Relaxed structures from a DFT study of interstitial Cr in ZrO2 (P42/nmc)

They can include metastable forms and reference structures, such as a clean host or a free molecule. Learned potentials proposed many of the starting structures, and made any amorphous part.

A periodic cell (CrO96Zr48, charge +1, atomic moments summing to 0.9 μB), relaxed in r2SCAN:
145
Lattice="0 -7.2017 10.4544 7.2017 -10.8025 0 7.2017 10.8025 0" pbc="T T T"
O 8.103 -6.236 0.245
O 4.498 -2.766 0.239
O 4.5 4.566 0.246
O 8.106 8.037 0.239
O 4.54 -6.339 0.276
O 8.065 -2.663 0.29
O 11.741 -2.664 0.291
O 8.078 0.901 0.267
O 11.728 0.901 0.267
O 8.065 4.464 0.276
O 1.077 0.901 0.392
O 4.326 0.901 0.392
Zr 8.044 -7.99 1.296
Zr 4.508 -4.545 1.313
Zr 8.1 -4.456 1.321
Zr 11.706 -4.457 1.321
Zr 0.841 -1.012 1.293
Zr 4.561 -1.012 1.292
Zr 8.106 -0.881 1.337
Zr 11.7 -0.881 1.337
Zr 8.104 2.683 1.333
Zr 11.702 2.683 1.333
Zr 4.56 2.812 1.295
Zr 8.097 6.258 1.313
Cr 2.702 0.898 1.703
O 9.903 -7.977 2.281
O 2.701 -4.514 2.347
O 2.701 -1.032 2.274
O 6.298 -8.128 2.379
O 6.302 -4.503 2.353
O 9.903 -4.49 2.365
O 6.306 -0.875 2.38
O 9.903 -0.884 2.367
O 13.5 -0.875 2.38
O 6.307 2.675 2.379
O 9.903 2.684 2.355
O 6.303 6.3 2.353
O 8.226 -9.904 2.914
O 4.502 -6.316 2.893
O 8.087 -6.284 2.889
O 0.883 -2.724 2.878
O 4.519 -2.724 2.878
O 8.103 -2.687 2.896
O 11.703 -2.688 2.897
O 4.378 0.896 2.914
O 8.092 0.901 2.896
O 11.714 0.901 2.896
O 4.518 4.52 2.889
O 8.103 4.486 2.893
Zr 6.345 -9.904 3.916
Zr 2.702 -6.31 3.933
Zr 6.3 -6.301 3.95
Zr 9.904 -6.27 3.918
Zr 2.701 -2.735 3.907
Zr 6.302 -2.701 3.945
Zr 9.903 -2.691 3.934
Zr 13.504 -2.702 3.945
Zr 6.26 0.899 3.916
Zr 9.903 0.901 3.928
Zr 6.305 4.502 3.949
Zr 2.701 0.897 4.22
O 6.328 -11.698 4.974
O 6.334 -8.11 4.972
O 9.902 -8.035 5.027
O 2.702 -4.512 4.954
O 6.307 -4.5 4.972
O 9.903 -4.488 4.97
O 13.5 -4.501 4.973
O 2.702 -0.975 5.022
O 6.274 -0.895 4.974
O 9.904 -0.891 4.974
O 6.272 2.693 4.972
O 9.903 2.694 4.962
O 4.523 -9.9 5.484
O 4.513 -6.311 5.511
O 8.089 -6.282 5.509
O 11.716 -6.283 5.509
O 0.885 -2.723 5.495
O 4.518 -2.724 5.495
O 8.097 -2.687 5.502
O 11.709 -2.688 5.502
O 8.082 0.902 5.484
O 8.092 4.492 5.511
O 8.108 -9.907 5.562
O 4.497 0.897 5.562
Zr 4.503 -8.114 6.542
Zr 0.896 -4.511 6.547
Zr 4.507 -4.511 6.547
Zr 8.103 -4.481 6.538
Zr 11.703 -4.482 6.538
Zr 8.104 -0.883 6.537
Zr 11.702 -0.884 6.536
Zr 8.102 2.688 6.54
Zr 8.094 -11.747 6.569
Zr 8.098 -8.073 6.565
Zr 11.71 -8.073 6.566
Zr 4.509 -0.944 6.568
O 2.701 -8.082 7.549
O 6.293 -11.71 7.594
O 9.902 -11.691 7.602
O 6.302 -8.093 7.591
O 9.904 -8.098 7.609
O 2.702 -4.515 7.551
O 6.312 -4.501 7.587
O 9.903 -4.516 7.583
O 13.494 -4.501 7.587
O 6.311 -0.907 7.593
O 9.903 -0.904 7.573
O 6.303 2.71 7.592
O 8.102 -13.499 8.099
O 4.5 -9.901 8.089
O 8.096 -9.899 8.146
O 0.885 -6.294 8.149
O 4.518 -6.295 8.149
O 8.105 -6.31 8.115
O 11.701 -6.309 8.115
O 4.502 -2.695 8.099
O 8.106 -2.708 8.119
O 11.7 -2.709 8.119
O 4.508 0.903 8.146
O 8.104 0.902 8.09
Zr 2.701 -9.934 9.144
Zr 2.701 -6.299 9.145
Zr 6.327 -6.301 9.132
Zr 13.48 -6.301 9.133
Zr 9.903 -2.723 9.148
Zr 6.303 -13.498 9.152
Zr 6.291 -9.907 9.151
Zr 9.903 -9.883 9.158
Zr 9.903 -6.307 9.168
Zr 2.701 -2.663 9.157
Zr 6.301 -2.695 9.151
Zr 6.313 0.895 9.151
O 2.702 -8.149 10.133
O 2.702 -4.451 10.139
O 6.376 -15.323 10.204
O 6.302 -11.703 10.189
O 9.903 -11.659 10.214
O 6.228 -8.081 10.205
O 9.903 -8.089 10.224
O 13.578 -8.082 10.205
O 6.228 -4.52 10.203
O 9.904 -4.513 10.208
O 6.303 -0.901 10.189
O 9.903 -0.946 10.191

A periodic cell (CrO96Zr48, charge +3, atomic moments summing to 2.7 μB), relaxed in r2SCAN:
145
Lattice="0 -7.2017 10.4544 7.2017 -10.8025 0 7.2017 10.8025 0" pbc="T T T"
O 4.487 -6.3 0.271
O 8.136 -6.307 0.279
O 4.454 -2.686 0.271
O 8.113 -2.704 0.301
O 11.685 -2.711 0.304
O 8.104 0.898 0.268
O 11.7 0.896 0.269
O 4.444 4.478 0.285
O 8.116 4.504 0.274
O 8.145 8.112 0.273
O 4.591 0.901 0.446
O 7.985 -9.911 0.46
Cr 2.689 0.894 0.786
Zr 4.501 -4.524 1.316
Zr 8.107 -4.479 1.33
Zr 11.689 -4.492 1.332
Zr 8.156 -0.897 1.317
Zr 11.644 -0.902 1.314
Zr 8.155 2.703 1.307
Zr 11.653 2.702 1.311
Zr 8.108 6.28 1.322
Zr 7.904 -8 1.384
Zr 0.691 -1.008 1.393
Zr 4.702 -1.001 1.386
Zr 4.703 2.793 1.4
O 2.703 -0.572 2.087
O 2.695 2.351 2.089
O 6.198 -8.063 2.432
O 9.894 -4.585 2.391
O 6.306 -4.51 2.382
O 2.707 -4.42 2.354
O 13.384 -0.957 2.44
O 6.41 -0.942 2.437
O 9.901 -0.94 2.394
O 9.902 2.736 2.362
O 6.414 2.751 2.436
O 6.295 6.29 2.382
O 8.126 -6.431 2.91
O 4.485 -6.242 2.873
O 8.125 -2.766 2.912
O 11.674 -2.778 2.916
O 0.911 -2.597 2.894
O 4.488 -2.586 2.894
O 8.131 0.897 2.877
O 11.672 0.898 2.876
O 4.478 4.378 2.912
O 8.124 4.569 2.877
O 8.014 -9.932 3.006
O 4.59 0.907 2.998
Zr 2.704 -6.327 3.932
Zr 6.27 -6.301 3.948
Zr 2.7 0.894 3.949
Zr 9.902 0.894 3.949
Zr 6.338 4.503 3.949
Zr 6.253 -9.919 3.977
Zr 9.903 -6.207 4.011
Zr 2.698 -2.786 3.976
Zr 6.328 -2.69 3.967
Zr 9.899 -2.674 3.956
Zr 13.471 -2.692 3.968
Zr 6.35 0.884 3.979
O 9.902 -8.075 4.885
O 2.702 -0.931 4.893
O 9.912 2.685 4.928
O 6.32 -11.707 5.021
O 6.312 -8.103 5.015
O 2.697 -4.528 4.952
O 6.292 -4.502 4.997
O 9.899 -4.456 5.031
O 13.514 -4.504 5.001
O 6.282 -0.902 5.018
O 9.902 -0.903 5.011
O 6.289 2.701 5.019
O 4.514 -9.924 5.506
O 4.518 -6.309 5.467
O 8.122 -6.275 5.519
O 11.679 -6.276 5.521
O 0.904 -2.706 5.496
O 4.498 -2.707 5.494
O 8.072 -2.689 5.516
O 11.732 -2.692 5.517
O 8.091 0.884 5.505
O 8.087 4.487 5.47
O 8.152 -9.903 5.562
O 4.45 0.898 5.56
Zr 4.587 -8.131 6.501
Zr 8.118 -8.098 6.543
Zr 11.684 -8.1 6.541
Zr 0.817 -4.484 6.503
Zr 4.594 -4.488 6.504
Zr 8.004 2.676 6.51
Zr 8.103 -11.702 6.55
Zr 8.119 -4.481 6.573
Zr 11.688 -4.487 6.576
Zr 4.497 -0.901 6.554
Zr 8.101 -0.903 6.581
Zr 11.701 -0.909 6.578
O 2.698 -8.081 7.444
O 2.704 -4.53 7.451
O 9.899 -11.766 7.586
O 6.308 -11.704 7.621
O 6.348 -8.136 7.62
O 9.902 -8.089 7.583
O 6.34 -4.461 7.625
O 9.902 -4.497 7.624
O 13.468 -4.467 7.622
O 6.293 -0.904 7.62
O 9.903 -0.847 7.621
O 6.25 2.659 7.626
O 0.78 -6.314 8.026
O 4.622 -6.303 8.022
O 8.104 -13.56 8.127
O 4.502 -9.854 8.125
O 8.12 -9.936 8.147
O 8.102 -6.293 8.13
O 11.704 -6.294 8.131
O 4.497 -2.748 8.129
O 8.114 -2.666 8.127
O 11.69 -2.667 8.123
O 4.48 0.862 8.149
O 8.096 0.936 8.125
Zr 2.702 -6.306 8.607
Zr 6.297 -13.488 9.15
Zr 6.315 -9.913 9.148
Zr 2.696 -9.869 9.166
Zr 9.901 -9.935 9.177
Zr 6.358 -6.306 9.184
Zr 9.904 -6.3 9.16
Zr 13.448 -6.306 9.19
Zr 2.7 -2.746 9.165
Zr 6.305 -2.688 9.152
Zr 9.902 -2.674 9.177
Zr 6.284 0.881 9.153
O 2.692 -7.868 10.033
O 2.666 -4.742 10.036
O 6.309 -15.294 10.246
O 6.298 -11.7 10.223
O 9.898 -11.733 10.203
O 9.902 -8.104 10.217
O 9.902 -4.503 10.218
O 6.294 -0.906 10.23
O 9.904 -0.875 10.204
O 6.295 -8.11 10.253
O 13.501 -8.117 10.256
O 6.292 -4.496 10.252

A periodic cell (CrO96Zr48, charge +5, atomic moments summing to 2.7 μB), relaxed in r2SCAN:
145
Lattice="0 -7.2017 10.4544 7.2017 -10.8025 0 7.2017 10.8025 0" pbc="T T T"
O 8.055 -6.128 0.228
O 8.115 0.904 0.241
O 8.055 7.934 0.231
O 4.535 -6.314 0.275
O 11.742 -2.682 0.293
O 4.308 -2.614 0.312
O 8.061 -2.639 0.279
O 4.204 0.905 0.324
O 11.755 0.904 0.258
O 4.301 4.42 0.313
O 8.072 4.451 0.268
O 7.921 -9.902 0.877
Cr 2.508 0.909 0.996
Zr 7.924 -7.803 1.316
Zr 4.498 -4.509 1.301
Zr 11.699 -4.487 1.301
Zr 0.726 -1.194 1.318
Zr 8.189 -0.867 1.335
Zr 11.693 -0.894 1.326
Zr 8.19 2.677 1.335
Zr 11.692 2.705 1.329
Zr 8.117 -4.37 1.377
Zr 4.707 -0.977 1.431
Zr 4.712 2.785 1.436
Zr 8.116 6.179 1.377
O 2.664 -0.506 2.199
O 2.661 2.307 2.195
O 6.25 -8.121 2.44
O 9.924 -4.554 2.409
O 2.721 -4.437 2.394
O 6.297 -4.443 2.389
O 6.437 -0.955 2.438
O 9.926 -0.951 2.403
O 13.453 -0.872 2.446
O 6.441 2.771 2.44
O 9.925 2.753 2.39
O 6.291 6.233 2.388
O 8.137 -6.372 2.877
O 4.524 -6.257 2.875
O 8.153 -2.751 2.922
O 11.726 -2.739 2.898
O 0.929 -2.629 2.879
O 4.475 -2.522 2.919
O 4.67 0.91 2.911
O 8.155 0.902 2.866
O 11.632 0.901 2.865
O 4.471 4.325 2.923
O 8.157 4.562 2.919
O 8.1 -9.9 3.489
Zr 6.133 -9.91 3.995
Zr 2.749 -6.326 3.957
Zr 6.287 -6.307 3.974
Zr 9.917 -6.175 4.025
Zr 2.713 -2.807 4.025
Zr 6.337 -2.691 3.984
Zr 13.493 -2.669 3.988
Zr 9.944 -2.65 3.95
Zr 6.402 0.901 4.005
Zr 9.891 0.912 3.992
Zr 6.347 4.522 3.977
Zr 2.885 0.895 4.074
O 9.969 -8.039 4.944
O 6.334 -8.106 5.049
O 2.741 -4.543 5.018
O 6.329 -4.51 5.008
O 13.544 -4.471 5.014
O 9.912 -4.43 5.044
O 2.791 -0.956 4.962
O 6.293 -0.881 5.029
O 9.917 -0.888 5.03
O 6.295 2.705 5.031
O 9.934 2.698 4.987
O 6.339 -11.695 5.055
O 4.529 -9.906 5.509
O 4.551 -6.314 5.48
O 8.151 -6.262 5.493
O 11.72 -6.235 5.511
O 0.945 -2.72 5.496
O 4.551 -2.731 5.517
O 8.074 -2.666 5.515
O 11.741 -2.668 5.505
O 8.113 0.908 5.504
O 8.078 4.493 5.522
O 8.26 -9.91 5.631
O 4.491 0.906 5.553
Zr 4.578 -8.105 6.547
Zr 11.702 -8.054 6.541
Zr 8.147 -8.047 6.543
Zr 4.579 -4.5 6.536
Zr 8.102 -11.761 6.587
Zr 0.834 -4.503 6.566
Zr 8.14 -4.451 6.558
Zr 11.704 -4.454 6.573
Zr 4.503 -0.92 6.571
Zr 8.1 -0.888 6.586
Zr 11.699 -0.902 6.6
Zr 8.03 2.694 6.575
O 2.714 -8.048 7.542
O 9.905 -11.802 7.624
O 6.308 -11.69 7.643
O 6.373 -8.109 7.638
O 9.923 -8.095 7.607
O 2.723 -4.549 7.553
O 6.362 -4.491 7.638
O 9.921 -4.487 7.636
O 13.463 -4.468 7.639
O 6.309 -0.921 7.637
O 9.896 -0.81 7.646
O 6.252 2.685 7.638
O 4.622 -6.316 8.046
O 8.088 -13.542 8.11
O 8.12 -9.934 8.14
O 4.496 -9.834 8.145
O 0.812 -6.296 8.117
O 8.149 -6.299 8.093
O 11.704 -6.299 8.111
O 4.499 -2.762 8.146
O 8.123 -2.677 8.124
O 11.682 -2.638 8.11
O 4.483 0.838 8.127
O 8.083 0.95 8.114
Zr 2.741 -6.299 8.761
Zr 6.412 -6.298 9.116
Zr 6.309 -2.73 9.147
Zr 6.282 -13.434 9.165
Zr 2.675 -9.918 9.175
Zr 6.317 -9.861 9.15
Zr 9.914 -9.89 9.158
Zr 9.929 -6.296 9.17
Zr 13.424 -6.303 9.176
Zr 2.684 -2.675 9.173
Zr 9.909 -2.706 9.176
Zr 6.272 0.839 9.155
O 6.375 -15.278 10.24
O 9.918 -11.661 10.226
O 6.18 -11.614 10.223
O 9.932 -8.09 10.238
O 13.575 -8.123 10.244
O 2.304 -7.88 10.158
O 2.3 -4.722 10.159
O 9.928 -4.509 10.242
O 6.178 -0.984 10.223
O 9.926 -0.929 10.226
O 6.185 -8.028 10.278
O 6.185 -4.564 10.278

A periodic cell (CrO40Zr20, charge +4, atomic moments summing to 1.8 μB), relaxed in r2SCAN:
61
Lattice="3.6008 7.2017 -5.2272 3.6008 7.2017 5.2272 7.2017 -3.6008 -5.2272" pbc="T T T"
O 9.85 2.679 -8.01
O 8.11 4.534 -7.634
Zr 9.93 4.485 -6.553
Zr 6.32 4.532 -6.518
O 6.355 6.343 -5.518
O 9.858 6.346 -5.453
O 6.267 2.707 -5.442
O 9.942 2.691 -5.442
O 13.603 9.974 -5.408
O 8.082 0.949 -5.058
O 8.127 4.448 -5.059
O 4.494 4.471 -5.013
O 11.736 8.166 -5.046
O 7.898 8.122 -4.834
Zr 7.932 -0.75 -3.96
Zr 8.104 2.698 -3.974
Zr 8.277 6.148 -3.962
Zr 4.583 2.652 -3.92
Zr 4.338 6.129 -3.88
Zr 11.752 6.381 -3.936
Cr 6.305 8.099 -3.942
Zr 11.703 9.902 -3.877
Zr 8.265 10.074 -3.883
O 6.308 6.518 -3.022
O 6.298 9.678 -3.019
O 2.733 2.693 -2.902
O 6.261 -0.88 -2.838
O 6.375 2.67 -2.804
O 9.834 2.731 -2.802
O 9.948 6.28 -2.838
O 9.955 9.92 -2.784
O 8.18 0.786 -2.434
O 4.554 0.933 -2.357
O 4.543 4.54 -2.397
O 8.03 4.615 -2.433
O 11.699 8.068 -2.406
O 8.063 11.663 -2.397
O 4.531 8.084 -2.34
O 8.076 8.115 -2.335
Zr 2.704 0.9 -1.517
Zr 6.396 0.874 -1.39
Zr 9.813 4.527 -1.39
Zr 2.685 4.468 -1.292
Zr 9.878 8.115 -1.326
Zr 6.276 4.409 -1.236
Zr 6.332 11.797 -1.234
Zr 6.304 8.103 -1.124
O 2.659 2.658 -0.288
O 6.315 6.253 -0.274
O 6.294 9.951 -0.273
O 6.205 2.63 -0.182
O 9.952 6.255 -0.225
O 8.07 4.437 0.181
O 4.513 4.532 0.215
O 4.508 8.137 0.271
O 8.096 8.066 0.273
O 1.112 0.877 0.39
Zr 8.057 6.22 1.292
Zr 4.424 6.349 1.307
O 6.273 6.307 2.326
O 4.454 8.071 2.869

A periodic cell (CrO96Zr48, charge +6), relaxed in r2SCAN:
145
Lattice="0 -7.2017 10.4544 7.2017 -10.8025 0 7.2017 10.8025 0" pbc="T T T"
O 8.233 -6.361 0.207
O 4.496 -6.303 0.234
O 4.507 -2.745 0.239
O 8.093 -2.697 0.23
O 11.701 -2.658 0.223
O 11.707 0.906 0.217
O 1.007 0.954 0.177
O 7.962 0.972 0.199
O 7.992 4.442 0.172
O 8.096 8.096 0.218
O 4.557 1.103 0.323
O 4.391 4.307 0.329
Zr 4.499 -4.506 1.332
Zr 8.081 -4.479 1.313
Zr 11.701 -4.464 1.284
Zr 0.898 -0.923 1.289
Zr 4.496 -0.928 1.296
Zr 8.103 -0.914 1.305
Zr 11.705 -0.893 1.302
Zr 11.705 2.696 1.295
Zr 8.119 6.315 1.293
Zr 7.988 -8.104 1.373
Zr 8.217 2.709 1.373
Zr 4.503 2.709 1.781
O 9.895 -4.557 2.337
O 6.29 -4.459 2.341
O 2.703 -4.443 2.323
O 9.916 -0.941 2.343
O 13.495 -0.94 2.34
O 2.694 -0.847 2.325
O 6.301 -0.834 2.331
O 6.307 6.243 2.323
O 6.259 -8.102 2.39
O 9.797 -8.097 2.406
O 6.407 2.712 2.406
O 9.947 2.691 2.388
O 8.048 -9.915 2.806
O 8.037 -6.294 2.836
O 11.706 -2.778 2.814
O 0.9 -2.697 2.813
O 8.095 -2.693 2.818
O 8.157 0.888 2.809
O 11.705 0.87 2.817
O 8.17 4.512 2.817
O 4.5 -6.283 2.875
O 4.5 -2.614 2.856
O 4.495 0.942 2.93
O 4.504 4.461 2.957
Zr 6.282 -9.956 3.897
Zr 2.727 -6.335 3.941
Zr 6.274 -6.327 3.941
Zr 9.822 -6.271 3.929
Zr 2.692 -2.687 3.889
Zr 6.304 -2.687 3.902
Zr 9.902 -2.714 3.872
Zr 13.505 -2.713 3.872
Zr 9.927 0.847 3.892
Zr 2.616 0.903 3.922
Zr 6.381 0.896 3.915
Zr 6.389 4.529 3.925
O 2.815 -4.499 4.907
O 6.187 -4.501 4.921
O 6.359 -11.746 4.957
O 6.279 -8.162 4.97
O 9.837 -8.078 4.976
O 9.885 -4.491 4.963
O 13.518 -4.492 4.958
O 2.71 -0.874 4.957
O 6.28 -0.87 4.952
O 9.845 -0.942 4.955
O 9.934 2.64 4.961
O 6.351 2.721 4.971
O 4.505 -10.004 5.395
O 8.11 -9.916 5.445
O 8.054 -6.284 5.44
O 0.959 -2.72 5.431
O 8.045 -2.712 5.424
O 11.701 -2.71 5.428
O 8.089 0.89 5.424
O 4.49 0.974 5.428
O 8.142 4.508 5.425
O 11.701 -6.29 5.485
O 4.503 -6.367 5.564
O 4.497 -2.642 5.554
Zr 4.503 -8.265 6.42
Zr 4.499 -4.494 6.377
Zr 4.495 -0.757 6.422
Zr 8.084 -11.724 6.479
Zr 8.123 -8.107 6.487
Zr 11.69 -8.065 6.504
Zr 0.853 -4.494 6.484
Zr 8.148 -4.488 6.487
Zr 11.702 -4.505 6.488
Zr 11.716 -0.96 6.509
Zr 8.149 -0.907 6.468
Zr 8.044 2.681 6.478
O 2.744 -7.957 7.55
O 2.594 -4.603 7.498
O 6.408 -4.42 7.518
O 6.26 -1.048 7.55
O 9.948 -0.816 7.546
O 9.944 -11.868 7.568
O 6.286 -11.662 7.567
O 9.92 -8.147 7.578
O 6.247 -7.927 7.567
O 9.925 -4.502 7.6
O 13.481 -4.499 7.596
O 6.253 2.609 7.562
O 8.012 -13.469 8.036
O 0.75 -6.408 8.01
O 8.197 -6.349 8.032
O 8.249 -2.608 8.009
O 8.094 -9.888 8.057
O 4.515 -9.827 8.053
O 11.698 -6.319 8.066
O 11.709 -2.681 8.057
O 4.484 0.815 8.067
O 8.104 0.905 8.052
O 4.521 -5.831 8.331
O 4.471 -3.17 8.331
Zr 2.442 -6.489 9.029
Zr 6.554 -2.524 9.027
Zr 6.251 -13.536 9.131
Zr 9.69 -13.291 9.119
Zr 2.706 -9.978 9.12
Zr 6.302 -9.996 9.135
Zr 9.894 -9.8 9.126
Zr 6.517 -6.494 9.101
Zr 9.955 -6.269 9.127
Zr 13.425 -6.28 9.147
Zr 9.981 -2.727 9.148
Zr 6.29 0.967 9.123
Cr 4.487 -4.506 9.492
O 2.866 -4.542 10.034
O 6.101 -4.454 10.058
O 6.304 -15.304 10.239
O 6.365 -11.759 10.189
O 9.932 -11.634 10.19
O 6.259 -8.153 10.184
O 2.758 -8.134 10.169
O 13.548 -8.061 10.188
O 9.84 -8.043 10.197
O 9.901 -4.501 10.241
O 6.223 -0.886 10.165
O 9.851 -0.945 10.174

A periodic cell (CrO40Zr20, charge +3, atomic moments summing to 2.7 μB), relaxed in r2SCAN:
61
Lattice="3.6008 7.2017 -5.2272 3.6008 7.2017 5.2272 7.2017 -3.6008 -5.2272" pbc="T T T"
O 9.992 2.704 -8.002
O 8.205 4.548 -7.516
Zr 6.314 4.521 -6.556
Zr 9.942 4.524 -6.512
O 6.328 2.668 -5.655
O 6.302 6.372 -5.653
O 9.899 2.724 -5.399
O 9.93 6.325 -5.422
O 13.53 9.909 -5.402
O 8.12 0.874 -4.997
O 4.568 4.511 -4.982
O 8.056 4.525 -4.974
O 11.661 8.13 -4.975
O 8.192 8.171 -4.996
Zr 4.377 2.72 -3.988
Zr 8.114 2.683 -4
Zr 8.248 6.319 -3.983
Zr 11.714 6.309 -3.95
Zr 4.507 6.354 -4.002
Zr 8.113 -0.883 -3.876
Zr 11.907 9.841 -3.851
Zr 4.703 -0.802 -3.819
Zr 7.923 9.844 -3.821
O 9.919 10.277 -3.188
O 6.267 2.691 -3.052
O 6.352 6.345 -3.053
O 2.635 2.713 -2.789
O 9.829 2.737 -2.772
O 9.99 6.322 -2.787
O 6.398 -0.824 -2.734
O 6.229 9.863 -2.736
O 4.405 4.47 -2.47
O 8.214 4.572 -2.462
O 4.474 0.858 -2.372
O 8.104 0.977 -2.367
O 4.522 8.061 -2.368
O 8.153 8.178 -2.375
O 11.684 8.253 -2.354
O 8.02 11.702 -2.3
Zr 6.309 4.517 -1.894
Zr 2.717 1.017 -1.255
Zr 6.325 0.981 -1.288
Zr 2.68 4.543 -1.286
Zr 9.937 4.495 -1.282
Zr 6.302 8.048 -1.291
Zr 9.905 8.021 -1.253
Zr 6.282 11.71 -1.286
O 6.367 2.96 -0.479
O 6.299 6.075 -0.481
O 6.299 9.907 -0.198
O 2.732 2.736 -0.145
O 9.897 6.305 -0.142
O 0.903 0.962 0.23
O 8.044 8.072 0.231
O 4.573 8.093 0.251
O 4.424 4.512 0.387
O 8.225 4.524 0.406
Cr 6.323 4.52 0.719
Zr 4.315 6.385 1.385
O 6.308 5.964 2.038
O 4.541 7.985 2.874

A periodic cell (CrO40Zr20, charge +6), relaxed in HSE06:
61
Lattice="3.6008 7.2017 -5.2272 3.6008 7.2017 5.2272 7.2017 -3.6008 -5.2272" pbc="T T T"
O 9.792 2.639 -7.962
O 8.132 4.574 -7.668
Zr 9.932 4.462 -6.564
Zr 6.34 4.526 -6.515
O 6.502 6.329 -5.559
O 9.841 6.36 -5.464
O 6.229 2.725 -5.411
O 9.98 2.672 -5.412
O 13.643 10.055 -5.339
O 8.043 1.011 -5.117
O 8.165 4.384 -5.118
O 11.77 8.188 -5.092
O 4.501 4.521 -4.994
O 4.864 8.027 -4.758
O 7.747 8.173 -4.755
Zr 7.918 -0.668 -4.069
Zr 8.288 6.065 -4.073
Zr 4.602 2.658 -3.933
Zr 8.103 2.697 -3.948
Zr 11.746 6.4 -3.917
Cr 6.305 8.103 -3.925
Zr 11.706 9.901 -3.904
Zr 4.27 6.116 -3.783
Zr 8.339 10.087 -3.782
O 6.377 6.66 -3.094
O 6.23 9.544 -3.093
O 6.322 -0.894 -2.859
O 2.751 2.674 -2.923
O 9.881 6.301 -2.859
O 6.391 2.634 -2.759
O 9.818 2.766 -2.76
O 10.018 9.962 -2.734
O 8.258 0.761 -2.514
O 7.951 4.638 -2.514
O 4.565 4.563 -2.389
O 11.678 8.026 -2.439
O 8.044 11.639 -2.389
O 4.582 0.901 -2.325
O 4.533 7.91 -2.295
O 8.072 8.3 -2.291
Zr 2.702 0.899 -1.6
Zr 6.472 0.841 -1.462
Zr 9.736 4.559 -1.462
Zr 2.667 4.471 -1.289
Zr 9.877 8.136 -1.336
Zr 6.245 4.332 -1.163
Zr 6.362 11.87 -1.161
Zr 6.303 8.102 -1.021
O 2.512 2.67 -0.329
O 6.302 6.221 -0.298
O 6.307 9.981 -0.295
O 9.967 6.239 -0.236
O 6.166 2.547 -0.111
O 8.038 4.413 0.134
O 4.507 4.481 0.234
O 8.076 8.052 0.302
O 4.529 8.15 0.3
Zr 8.061 6.2 1.308
Zr 4.404 6.342 1.293
O 6.254 6.327 2.303
O 4.424 8.107 2.9

A periodic cell (CrO40Zr20, charge +5, net moment 3 μB), relaxed in HSE06:
61
Lattice="3.6008 7.2017 -5.2272 3.6008 7.2017 5.2272 7.2017 -3.6008 -5.2272" pbc="T T T"
O 9.856 2.67 -7.986
O 8.045 4.553 -7.649
Zr 9.722 4.535 -6.502
Zr 6.244 4.565 -6.546
O 5.991 6.525 -5.621
O 6.306 2.716 -5.454
O 9.868 2.73 -5.419
O 9.858 6.36 -5.388
O 13.601 9.907 -5.41
O 8.119 0.988 -5.07
O 4.523 4.425 -5.051
O 11.748 8.142 -5.062
O 8.005 4.593 -5.044
O 7.858 8.097 -4.964
O 4.383 8.073 -4.433
Cr 6.159 8.096 -4.347
Zr 7.935 -0.685 -3.966
Zr 4.632 2.619 -3.991
Zr 8.086 2.788 -3.995
Zr 11.763 6.361 -4.004
Zr 4.347 6.039 -3.887
Zr 11.741 9.876 -3.889
Zr 8.325 6.267 -3.834
Zr 8.303 9.96 -3.836
O 6.279 6.71 -3.123
O 6.272 9.467 -3.132
O 2.771 2.67 -2.992
O 6.285 -0.969 -2.812
O 6.383 2.668 -2.802
O 9.796 2.713 -2.805
O 10.012 6.246 -2.808
O 9.991 9.956 -2.774
O 4.617 0.864 -2.503
O 8.159 0.754 -2.432
O 4.555 4.532 -2.401
O 8.034 4.649 -2.424
O 11.741 8.044 -2.44
O 8.266 8.096 -2.402
O 8.028 11.615 -2.439
Zr 2.728 0.87 -1.814
O 4.475 8.047 -1.807
Zr 6.386 0.845 -1.394
Zr 9.832 4.498 -1.366
Zr 2.688 4.48 -1.299
Zr 9.987 8.107 -1.32
Zr 6.277 4.354 -1.23
Zr 6.471 8.059 -1.243
Zr 6.303 11.771 -1.246
O 2.349 2.443 -0.404
O 6.363 6.189 -0.375
O 6.312 9.915 -0.379
O 6.207 2.59 -0.155
O 9.94 6.278 -0.218
O 4.377 4.414 0.196
O 8.114 4.389 0.17
O 8.108 8.052 0.197
O 4.581 8.085 0.297
Zr 8.108 6.19 1.225
Zr 4.353 6.271 1.274
O 6.265 6.266 2.223
O 4.423 8.006 2.806

A periodic cell (CrO40Zr20, charge +4, net moment 2 μB), relaxed in HSE06:
61
Lattice="3.6008 7.2017 -5.2272 3.6008 7.2017 5.2272 7.2017 -3.6008 -5.2272" pbc="T T T"
O 9.793 2.605 -7.96
O 8.092 4.553 -7.603
Zr 9.873 4.485 -6.515
Zr 6.311 4.559 -6.516
O 6.317 6.505 -5.681
O 6.295 2.7 -5.424
O 9.886 2.681 -5.417
O 9.873 6.326 -5.408
O 13.552 9.946 -5.353
O 8.126 0.895 -4.991
O 4.533 4.515 -4.987
O 8.045 4.499 -4.991
O 11.725 8.146 -5.018
O 8.002 8.108 -4.865
Cr 6.275 8.08 -4.405
Zr 4.622 2.654 -3.985
Zr 8.089 2.702 -3.97
Zr 11.712 6.342 -3.999
Zr 7.897 -0.798 -3.891
Zr 8.299 6.19 -3.873
Zr 11.69 9.886 -3.872
Zr 4.28 6.159 -3.803
Zr 8.293 10.002 -3.81
O 6.298 6.693 -3.188
O 6.28 9.468 -3.182
O 2.738 2.691 -3.037
O 6.229 -0.884 -2.809
O 6.379 2.668 -2.781
O 9.798 2.702 -2.777
O 9.969 6.235 -2.806
O 9.979 9.959 -2.739
O 4.588 0.928 -2.465
O 8.159 0.72 -2.378
O 4.535 4.556 -2.369
O 8.027 4.643 -2.38
O 11.69 8.013 -2.375
O 8.043 11.616 -2.375
O 4.389 8.024 -2.287
O 8.201 8.109 -2.315
Zr 2.698 0.884 -1.845
Zr 6.363 0.858 -1.359
Zr 2.664 4.423 -1.283
Zr 9.829 4.506 -1.349
Zr 6.288 8.081 -1.298
Zr 9.911 8.094 -1.288
Zr 6.264 4.366 -1.218
Zr 6.318 11.801 -1.215
O 2.601 2.467 -0.447
O 6.302 6.232 -0.422
O 6.285 9.932 -0.421
O 9.911 6.254 -0.186
O 6.226 2.616 -0.13
O 4.434 4.446 0.239
O 8.061 4.422 0.209
O 8.056 8.072 0.238
O 4.532 8.099 0.256
O 0.94 0.862 0.396
Zr 8.081 6.229 1.227
Zr 4.355 6.311 1.255
O 6.25 6.273 2.187
O 4.404 8.02 2.782
